Relaxed structures: BiTeCl

In BiTeCl, every Cl atom was replaced by F or I. Each began in the structure of BiTeCl, and the atoms and the lattice relaxed within its symmetry.

BiTeF (P63mc), relaxed in LDA (GPAW):
{"group": "P6_3mc", "cell": {"a": 4.09, "c": 10.503}, "sites": [["Bi", "2b", "1/3", "2/3", 0.109], ["F", "2a", 0, 0, 0.03], ["Te", "2b", "1/3", "2/3", 0.7791]]}

BiTeI (P63mc), relaxed in PBE+D3(BJ) (VASP):
{"group": "P6_3mc", "cell": {"a": 4.335, "c": 13.723}, "sites": [["Bi", "2b", "1/3", "2/3", 0.1488], ["I", "2a", 0, 0, 0.4948], ["Te", "2b", "1/3", "2/3", 0.7746]]}
